Relaxed structures: Cs2TaCl6

In Cs2TaCl6, a fraction x of the Cs atoms was replaced by Tl. Every composition used one cell of 9 atoms with 2 of these sites, and the atoms and the lattice relaxed.

Cs2TaCl6 (P-3m1), relaxed in LDA (GPAW):
{"group": "P-3m1", "cell": {"a": 6.944, "c": 5.716}, "sites": [["Cl", "6i", 0.1627, 0.3254, 0.2365], ["Cs", "2d", "1/3", "2/3", 0.7368], ["Ta", "1a", 0, 0, 0]]}

Cs2TaCl6 (P-3m1), relaxed in MS1 (VASP):
{"group": "P-3m1", "cell": {"a": 7.336, "c": 6.2}, "sites": [["Cl", "6i", 0.1563, 0.3125, 0.2215], ["Cs", "2d", "1/3", "2/3", 0.736], ["Ta", "1a", 0, 0, 0]]}

Cs2TaCl6 (P-3m1), relaxed in MS2 (GPAW):
{"group": "P-3m1", "cell": {"a": 7.237, "c": 6.057}, "sites": [["Cl", "6i", 0.1582, 0.3163, 0.2261], ["Cs", "2d", "1/3", "2/3", 0.7365], ["Ta", "1a", 0, 0, 0]]}

Cs2TaCl6 (P-3m1), relaxed in vdW-DF-C09 (SIESTA):
{"group": "P-3m1", "cell": {"a": 7.063, "c": 5.822}, "sites": [["Cl", "6i", 0.1617, 0.3233, 0.2352], ["Cs", "2d", "1/3", "2/3", 0.7401], ["Ta", "1a", 0, 0, 0]]}

CsTlTaCl6 (P3m1), relaxed in PBEsol (VASP):
{"group": "P3m1", "cell": {"a": 7.008, "c": 5.966}, "sites": [["Cl", "3d", 0.0091, 0.5045, 0.2386], ["Cl", "3d", 0.1706, 0.3411, 0.7842], ["Cs", "1c", "2/3", "1/3", 0.7347], ["Ta", "1b", "1/3", "2/3", 0.0131], ["Tl", "1a", 0, 0, 0.1835]]}

CsTlTaCl6 (P3m1), relaxed in LDA (GPAW):
{"group": "P3m1", "cell": {"a": 6.836, "c": 5.645}, "sites": [["Cl", "3d", 0.0051, 0.5025, 0.2457], ["Cl", "3d", 0.1668, 0.3336, 0.7705], ["Cs", "1c", "2/3", "1/3", 0.7393], ["Ta", "1b", "1/3", "2/3", 0.0058], ["Tl", "1a", 0, 0, 0.2062]]}

CsTlTaCl6 (P3m1), relaxed in MS1 (VASP):
{"group": "P3m1", "cell": {"a": 7.226, "c": 6.272}, "sites": [["Cl", "3d", 0.0164, 0.5082, 0.2326], ["Cl", "3d", 0.1749, 0.3498, 0.7967], ["Cs", "1c", "2/3", "1/3", 0.7215], ["Ta", "1b", "1/3", "2/3", 0.0186], ["Tl", "1a", 0, 0, 0.172]]}

CsTlTaCl6 (P3m1), relaxed in MS2 (GPAW):
{"group": "P3m1", "cell": {"a": 7.108, "c": 6.075}, "sites": [["Cl", "3d", 0.0121, 0.506, 0.2367], ["Cl", "3d", 0.1722, 0.3444, 0.7883], ["Cs", "1c", "2/3", "1/3", 0.7298], ["Ta", "1b", "1/3", "2/3", 0.015], ["Tl", "1a", 0, 0, 0.1801]]}

CsTlTaCl6 (P3m1), relaxed in vdW-DF-C09 (SIESTA):
{"group": "P3m1", "cell": {"a": 6.96, "c": 5.744}, "sites": [["Cl", "3d", 0.0075, 0.5037, 0.2424], ["Cl", "3d", 0.1682, 0.3363, 0.7687], ["Cs", "1c", "2/3", "1/3", 0.7415], ["Ta", "1b", "1/3", "2/3", 0.0027], ["Tl", "1a", 0, 0, 0.2226]]}

Tl2TaCl6 (P-3m1), unstable to distortion according to a learned potential, relaxed in PBEsol (VASP):
{"group": "P-3m1", "cell": {"a": 6.873, "c": 5.76}, "sites": [["Cl", "6i", 0.1655, 0.331, 0.2339], ["Ta", "1a", 0, 0, 0], ["Tl", "2d", "1/3", "2/3", 0.7937]]}

Tl2TaCl6 (P-3m1), unstable to distortion according to a learned potential, relaxed in LDA (GPAW):
{"group": "P-3m1", "cell": {"a": 6.714, "c": 5.486}, "sites": [["Cl", "6i", 0.1684, 0.3368, 0.2424], ["Ta", "1a", 0, 0, 0], ["Tl", "2d", "1/3", "2/3", 0.7758]]}

Tl2TaCl6 (P-3m1), unstable to distortion according to a learned potential, relaxed in vdW-DF-C09 (SIESTA):
{"group": "P-3m1", "cell": {"a": 6.85, "c": 5.625}, "sites": [["Cl", "6i", 0.1666, 0.3332, 0.2403], ["Ta", "1a", 0, 0, 0], ["Tl", "2d", "1/3", "2/3", 0.7691]]}
